Relaxed structures: Si5Ge7N16

In Si5Ge7N16, every N atom was replaced by P or As. Each began in the structure of Si5Ge7N16, and the atoms and the lattice relaxed within its symmetry.

Si5Ge7P16 (P1), relaxed in PBE (VASP):
28
Lattice="-0.0221 -0.0183 7.1463 9.7155 -0.0203 -0.0302 4.8403 8.6259 -0.0371" pbc="T T T"
P 9.75 5.49 0.311
P 9.646 0.152 0.594
Ge 9.881 7.746 1.107
Si 11.428 4.324 1.337
Ge 7.7 4.79 1.307
P 7.305 2.517 1.808
P 3.226 0.49 1.892
P 3.582 5.528 1.953
P 11.137 8.559 2.909
P 11.28 2.785 3.011
Ge 9.05 2.042 3.415
P 7.643 5.648 3.473
Si 12.713 7.087 3.457
Ge 6.835 7.85 3.488
P 4.905 3.084 3.924
P 14.373 8.454 4.154
Ge 5.021 0.859 4.781
Ge 2.826 3.79 4.855
Si 6.575 4.254 4.954
P 12.142 6.041 5.407
P 8.461 3.074 5.49
P 8.024 8.182 5.515
P 6.382 -0.025 6.473
P 6.425 5.773 6.651
Si 7.943 1.476 7.027
P 2.688 2.903 7.008
Ge 4.204 6.539 7.035
Si 2.007 0.763 7.119
